Orthorhombic Cu4CdHgSn2Se4Te4 from first principles

This crystal was derived from Cu2HgSnSe2Te2 (Fmm2) by replacing 50% of the Hg by Zn in an ordered pattern, then replacing Zn by Cd.

We optimised the atoms and lattice with plane-wave r2SCAN in VASP, keeping the symmetry. We then ran the hybrid HSE06 (VASP) on the result. For comparison we relaxed it with PBEsol (GPAW).

Computing times, on virtual CPUs of a shared Intel Xeon server
Method | k-points | One run
r2SCAN (VASP) | 5×5×4 | not given
r2SCAN (GPAW) | 5×5×4 | 32 min on 8 CPUs
PBEsol (GPAW) | 5×5×4 | 4.3 min on 8 CPUs
HSE06 (VASP) | 3×3×2 | not given
One run is the wall time to compute the 16-atom cell from scratch, at fixed geometry with those k-points, plus any analysis of its bands, orbitals and charges, which differs between methods.

Spin-orbit coupling is left out of the properties listed below, though the crystal holds Hg and Te.

{"space_group": "Amm2 (No. 38)", "abc_angstrom": [8.602, 8.568, 11.905], "angles": [90, 90, 90], "sites": [["Cu", "8f", 0.2495, 0.2493, 0.0009], ["Se", "4e", 0.5, 0.2414, 0.0998], ["Se", "4d", 0, 0.2576, 0.0992], ["Sn", "2b", 0.5, 0, 0.2341], ["Sn", "2a", 0, 0, 0.7328], ["Te", "4c", 0.2491, 0, 0.8812], ["Te", "4c", 0.253, 0, 0.3845], ["Cd", "2b", 0.5, 0, 0.7288], ["Hg", "2a", 0, 0, 0.2345]]}

Cd has 2 Se at 2.70 and 2 Te at 2.82 Å; Cu has 2 Se at 2.45 to 2.46 and 2 Te at 2.56 to 2.57 Å; Sn has 2 Se at 2.61 to 2.62 and 2 Te at 2.78 Å.

Band gap (eV): r2SCAN gives 0.00, HSE06 gives 0.30, PBEsol gives 0.00
Formation energy (eV/atom): r2SCAN gives −0.298, PBEsol gives −0.212
Volume per atom (Å³): r2SCAN gives 27.42, PBEsol gives 26.73

It has no band gap in r2SCAN.

At 0 K, the machine-learned potential PET-OMat-S finds no imaginary vibration at the zone centre.